Relaxed structures: Sn5Ge6Si5

In Sn5Ge6Si5, one Ge atom in 12 (site 5 of 6) was replaced by Al or As. All runs used one cell of 32 atoms, in which the atoms and the lattice relaxed.

Sn5Ge6Si5 (P1), relaxed in HSE06:
32
Lattice="0.0002 -8.2839 -0.0001 -1.8369 4.1421 6.9572 -12.2635 2.0711 -6.9451" pbc="T T T"
Sn -10.436 -4.141 -5.248
Sn -10.436 0.001 -5.248
Ge -11.923 -4.142 -3.006
Ge -11.923 0 -3.006
Sn -4.258 -6.213 -2.399
Sn -4.258 -2.071 -2.398
Sn -7.902 -4.141 -2.039
Sn -7.902 0.001 -2.039
Si -11.431 -2.07 -1.718
Si -11.431 2.072 -1.718
Ge -5.391 -4.142 -1.275
Ge -5.391 0 -1.275
Si -9.128 -2.07 -1.07
Si -9.128 2.072 -1.07
Sn -1.134 -4.142 -0.377
Sn -1.134 0 -0.376
Si -12.747 -2.07 0.245
Si -12.747 2.072 0.245
Si -5.263 -4.142 1.124
Si -5.263 0 1.124
Ge -8.775 -2.071 1.356
Ge -8.776 2.071 1.356
Sn -2.74 -4.142 1.861
Ge -6.353 -2.071 1.909
Sn -2.74 -0.001 1.861
Ge -6.353 2.071 1.909
Si -9.739 0 2.304
Si -9.739 4.142 2.304
Ge -2.05 -2.071 3.263
Ge -2.05 2.071 3.263
Ge -3.531 -2.071 5.163
Ge -3.531 2.071 5.163

Al substituting for Ge (site 5 of 6) in Sn5Ge6Si5 (P1), 1 in 12, relaxed in r2SCAN:
32
Lattice="-0.0003 -8.2268 0.0005 -1.8506 4.1129 6.9926 -12.32 2.0567 -6.9714" pbc="T T T"
Sn -10.496 0 -5.267
Sn -10.508 -4.113 -5.202
Al -11.979 -4.113 -2.978
Ge -11.958 0 -2.989
Sn -4.29 -2.062 -2.41
Sn -7.955 -4.117 -2.066
Sn -7.927 0.004 -2.061
Si -11.471 -2.043 -1.703
Si -11.475 2.043 -1.703
Ge -5.452 -4.121 -1.275
Ge -5.43 0.007 -1.275
Si -9.181 -2.043 -1.053
Si -9.187 2.043 -1.052
Sn -1.108 -4.106 -0.364
Sn -1.108 -0.01 -0.367
Si -12.781 -2.019 0.245
Si -12.781 2.019 0.246
Si -5.301 -4.108 1.121
Si -5.304 -0.006 1.123
Ge -8.818 -2.054 1.366
Ge -8.81 2.054 1.365
Sn -2.781 -4.129 1.86
Ge -6.403 -2.059 1.918
Sn -2.781 0.015 1.859
Ge -6.393 2.059 1.924
Si -9.804 0.001 2.3
Si -9.799 4.112 2.31
Ge -2.027 -2.057 3.286
Ge -2.036 2.056 3.3
Sn -6.114 -2.053 4.571
Ge -3.58 2.053 5.146
Ge -3.547 -2.057 5.162

Al substituting for Ge (site 5 of 6) in Sn5Ge6Si5 (P1), 1 in 12, relaxed in PBEsol:
32
Lattice="-0.0007 -8.2046 0.0007 -1.8451 4.1016 6.9777 -12.2778 2.0507 -6.9548" pbc="T T T"
Sn -10.46 0 -5.256
Sn -10.475 -4.102 -5.178
Al -11.928 -4.102 -2.956
Ge -11.91 0 -2.982
Sn -4.281 -2.059 -2.411
Sn -7.936 -4.106 -2.062
Sn -7.902 0.005 -2.055
Si -11.436 -2.034 -1.698
Si -11.44 2.033 -1.697
Ge -5.437 -4.112 -1.27
Ge -5.409 0.008 -1.271
Si -9.153 -2.036 -1.05
Si -9.16 2.037 -1.049
Sn -1.103 -4.092 -0.362
Sn -1.104 -0.013 -0.364
Si -12.734 -2.009 0.252
Si -12.735 2.008 0.254
Si -5.282 -4.097 1.122
Si -5.286 -0.007 1.123
Ge -8.796 -2.05 1.363
Ge -8.786 2.05 1.362
Sn -2.774 -4.118 1.855
Ge -6.384 -2.054 1.91
Sn -2.775 0.014 1.854
Ge -6.372 2.053 1.917
Si -9.77 0.002 2.298
Si -9.765 4.101 2.309
Ge -2.015 -2.052 3.274
Ge -2.017 2.05 3.287
Sn -6.095 -2.046 4.555
Ge -3.569 2.047 5.127
Ge -3.535 -2.052 5.151

Al substituting for Ge (site 5 of 6) in Sn5Ge6Si5 (P1), 1 in 12, relaxed in HSE06:
32
Lattice="-0.003 -8.2631 0.0091 -1.8404 4.1231 6.9544 -12.3253 2.069 -6.9569" pbc="T T T"
Sn -10.497 0.003 -5.267
Sn -10.508 -4.128 -5.204
Al -11.974 -4.134 -2.977
Ge -11.953 -0.001 -2.989
Sn -4.275 -6.194 -2.398
Sn -4.301 -2.074 -2.394
Sn -7.968 -4.135 -2.054
Sn -7.935 0.004 -2.054
Si -11.468 -2.051 -1.723
Si -11.472 2.054 -1.725
Ge -5.458 -4.14 -1.277
Ge -5.431 0.005 -1.281
Si -9.176 -2.05 -1.064
Si -9.181 2.053 -1.067
Sn -1.104 -4.123 -0.362
Sn -1.105 -0.011 -0.369
Si -12.778 -2.041 0.231
Si -12.776 2.023 0.229
Si -5.299 -4.131 1.121
Si -5.299 -0.012 1.118
Ge -8.817 -2.067 1.356
Ge -8.808 2.059 1.35
Sn -2.782 -4.146 1.857
Ge -6.398 -2.072 1.908
Sn -2.78 0.01 1.854
Ge -6.386 2.063 1.908
Si -9.8 -0.002 2.279
Si -9.794 4.127 2.285
Ge -2.021 -2.064 3.266
Ge -2.027 2.07 3.27
Ge -3.58 2.049 5.125
Ge -3.548 -2.079 5.151

As substituting for Ge (site 5 of 6) in Sn5Ge6Si5 (P1), 1 in 12, relaxed in r2SCAN:
32
Lattice="-0.0003 -8.3789 -0.0007 -1.8338 4.19 6.9505 -12.1949 2.0938 -6.9251" pbc="T T T"
Sn -10.33 -4.192 -5.293
Sn -10.352 0 -5.247
As -11.842 -4.189 -2.955
Ge -11.849 0 -3.007
Sn -4.265 -6.283 -2.388
Sn -4.252 -2.097 -2.39
Sn -7.885 -4.187 -2.02
Sn -7.87 -0.002 -2.038
Si -11.366 -2.035 -1.714
Si -11.362 2.036 -1.716
Ge -5.367 -4.188 -1.258
Ge -5.361 -0.003 -1.259
Si -9.081 -2.085 -1.063
Si -9.077 2.085 -1.065
Sn -1.134 -4.201 -0.376
Sn -1.137 0.01 -0.376
Si -12.68 -2.109 0.246
Si -12.676 2.108 0.246
Si -5.261 -4.193 1.14
Si -5.26 0.003 1.138
Ge -8.744 -2.095 1.36
Ge -8.747 2.095 1.36
Sn -2.729 -4.177 1.875
Ge -6.322 -2.094 1.909
Sn -2.729 -0.014 1.876
Ge -6.326 2.094 1.908
Si -9.648 -0.001 2.313
Si -9.653 4.19 2.297
Ge -2.043 -2.095 3.273
Ge -2.068 2.094 3.266
Ge -3.532 -2.094 5.163
Ge -3.517 2.094 5.19

As substituting for Ge (site 5 of 6) in Sn5Ge6Si5 (P1), 1 in 12, relaxed in PBEsol:
32
Lattice="-0.0005 -8.3559 -0.0003 -1.8315 4.1781 6.9375 -12.1498 2.088 -6.9042" pbc="T T T"
Sn -10.284 -4.179 -5.283
Sn -10.308 0.001 -5.231
Ge -11.786 0 -2.991
As -11.786 -4.178 -2.945
Sn -4.26 -6.268 -2.39
Sn -4.244 -2.09 -2.392
Sn -7.858 -4.175 -2.01
Sn -7.858 -0.003 -2.031
Si -11.33 -2.044 -1.707
Si -11.326 2.044 -1.708
Ge -5.35 -0.004 -1.251
Ge -5.346 -4.176 -1.248
Si -9.057 -2.086 -1.054
Si -9.051 2.086 -1.055
Sn -1.134 -4.192 -0.367
Sn -1.136 0.011 -0.367
Si -12.634 -2.11 0.25
Si -12.631 2.11 0.25
Si -5.243 -4.183 1.147
Si -5.241 0.004 1.143
Ge -8.72 -2.089 1.361
Ge -8.726 2.091 1.361
Sn -2.725 -4.164 1.878
Ge -6.301 -2.087 1.9
Sn -2.725 -0.016 1.88
Ge -6.309 2.087 1.9
Si -9.606 0 2.318
Si -9.615 4.18 2.298
Ge -2.023 -2.091 3.277
Ge -2.051 2.088 3.267
Ge -3.531 -2.09 5.149
Ge -3.514 2.088 5.179
